Computed properties of SrN3I (P21/m)

SrN3I was derived from BaN3Cl (P21/m) by replacing Ba by Sr, then replacing Cl by I.

We optimised the atoms and lattice with plane-wave r2SCAN in our DFT code, keeping the symmetry. We then ran the hybrid HSE06 (our DFT code) on the result. For comparison we relaxed it with PBEsol (our DFT code).

Computing times, on virtual CPUs of a shared AMD EPYC server
Method | k-points | One run
r2SCAN (our DFT code) | 5×6×4 | 55 s on 1 CPU
PBEsol (our DFT code) | 5×6×4 | 33 s on 1 CPU
r2SCAN+D3(BJ) (our DFT code) | 5×6×4 | 27 s on 1 CPU
DD-r2SCANH (our DFT code) | 3×4×2 | 72 s on 1 CPU
HSE06 (our DFT code) | 3×4×2 | 54 s on 1 CPU
HSE06+BSE (VASP) | 4×5×3 | not given
One run is the wall time to compute the 10-atom cell from scratch, at fixed geometry with those k-points, plus any analysis of its bands, orbitals and charges, which differs between methods. One run of DD-r2SCANH (our DFT code) leaves out the run for its permittivity. Semilocal runs correct the energies, forces and stresses of HSE06 (our DFT code) for a coarse k-mesh, and a single run's time leaves them out. The time of a method with +BSE in its name includes its semilocal bands and screening, but not the run whose gap it borrows.

Spin-orbit coupling is left out of the properties listed below, though the crystal holds I. The formation energy's elemental references include the I2 molecule. The HSE06 k-mesh is coarse, which can put its gap about 0.05 eV off.

The crystal is monoclinic (P21/m). Its primitive cell in POSCAR format:
SrN3I
1.0
5.7214 0 0.0437
0 4.5004 0
-1.5568 0 8.0102
N I Sr
6 2 2
Direct
0.1469 0.75 0.896
0.8531 0.25 0.104
0.3495 0.75 0.8815
0.6505 0.25 0.1185
0.5481 0.75 0.8672
0.4519 0.25 0.1328
0.7337 0.75 0.4385
0.2663 0.25 0.5615
0.1763 0.75 0.2331
0.8237 0.25 0.7669

Sr has 4 I at 3.28 to 3.46 and 1 N at 2.73 Å.

Property | r2SCAN | HSE06 | PBEsol
Band gap (eV) | 3.44 | 4.11 | 2.79
Formation energy (eV/atom) | −0.741 | n/a | −0.721
Volume per atom (Å³) | 20.66 | n/a | 19.77
Mean static permittivity | 12.7 | n/a | 11.6
Bulk modulus (GPa) | n/a | n/a | 35
Long-wavelength refractive index | 1.88 | n/a | 1.99

In r2SCAN the gap is nearly direct; the valence edge is mainly I p; the conduction edge is mainly N p and Sr d. Local-orbital vdW-DF-cx in the program SIESTA disagrees on the formation energy, giving −1.051 eV/atom. The hybrid DD-r2SCANH in our DFT code disagrees on the band gap, giving 5.25 eV. Excitons were added by the Bethe-Salpeter equation (HSE06+BSE, in VASP), on PBEsol bands moved rigidly to the gap of HSE06. In tests, such excitons' binding energies lay up to 35% above those of published calculations. The ions are held still. In a polar crystal their screening weakens the real binding, at times severalfold if it is well under 1 eV. The equation's k-mesh and limited bands can put its refractive index 5% off, or 10% near the absorption edge. HSE06's gap is often 1 to 3 eV too narrow in a wide-gap crystal, and about 1 eV in a thin film, which puts the excitons too low by as much, and an index up to 15% too high. In HSE06+BSE, the lowest direct exciton's binding energy is 1.06 eV and the mean refractive index at 589 nm is 2.12. The binding energy counts from the smallest direct gap, and that exciton is dark or weak.

At 0 K, r2SCAN finds no imaginary vibration at the zone centre.